Relaxed structures: NaLiNb2O6

One point defect at a time was put into NaLiNb2O6: O vacancy (3-fold site); Nb-on-Na antisite. The perfect cell has 40 atoms. Its lattice was held, and the atoms relaxed.

A neutral O vacancy (3-fold site) in NaLiNb2O6 (R3), 40-atom cell, relaxed in PBEsol:
39
Lattice="-5.3363 -3.0809 4.6044 0 6.1618 4.6044 -5.3363 3.0809 -4.6044" pbc="T T T"
Na -5.324 3.104 -1.328
O -6.473 1.168 -0.903
O -3.072 3.032 -0.923
O -6.401 5.062 -0.89
Nb -10.65 -0.002 0.02
Nb -5.343 0.024 0.048
Nb -2.675 4.625 0.041
Li -8.008 1.58 0.645
Li -2.474 1.563 0.614
Li -5.375 6.199 0.591
O -6.95 -0.32 1.332
O -4.303 4.239 1.315
O -7.478 6.162 1.337
O -1.578 -0.253 1.366
O -10.081 1.527 1.37
O -7.023 3.311 1.367
O -1.621 3.339 1.362
O -4.311 7.97 1.381
Nb -8.016 -1.521 2.298
Nb -2.661 -1.502 2.286
Nb -5.449 3.183 2.35
Na -5.321 0.022 3.297
Na -8.03 4.645 3.278
Na -2.685 4.611 3.298
O -3.817 2.589 3.558
O -6.467 -1.917 3.696
O -3.072 -0.069 3.714
O -6.424 1.951 3.733
O -9.164 2.706 3.711
O -0.414 4.58 3.694
O -9.067 6.587 3.709
O -5.737 4.498 3.792
O -3.728 6.659 3.842
Nb -2.674 1.561 4.609
Li -5.42 3.027 5.333
O -4.293 1.293 5.955
O -7.491 3.013 6.035
O -4.288 4.983 6.017
Nb -5.325 -0.002 6.874

A neutral Nb-on-Na antisite in NaLiNb2O6 (R3), 40-atom cell, relaxed in PBEsol:
{"group": "R3", "cell": {"a": 10.673, "c": 13.813}, "sites": [["Li", "3a", 0, 0, 0.2854], ["Li", "9b", 0.0076, 0.499, 0.2744], ["Na", "9b", 0.1676, 0.3407, 0.0897], ["Nb", "3a", 0, 0, 0.4946], ["Nb", "3a", 0, 0, 0.8052], ["Nb", "3a", 0, 0, 0.9942], ["Nb", "9b", 0.1629, 0.3353, 0.3243], ["Nb", "9b", 0.1675, 0.8265, 0.8268], ["O", "9b", 0.0007, 0.2011, 0.2369], ["O", "9b", 0.0105, 0.2958, 0.7308], ["O", "9b", 0.0197, 0.1634, 0.8995], ["O", "9b", 0.0267, 0.6677, 0.9068], ["O", "9b", 0.0466, 0.8795, 0.4], ["O", "9b", 0.1604, 0.6696, 0.4072], ["O", "9b", 0.1694, 0.0332, 0.5658], ["O", "9b", 0.1734, 0.1335, 0.0696]]}
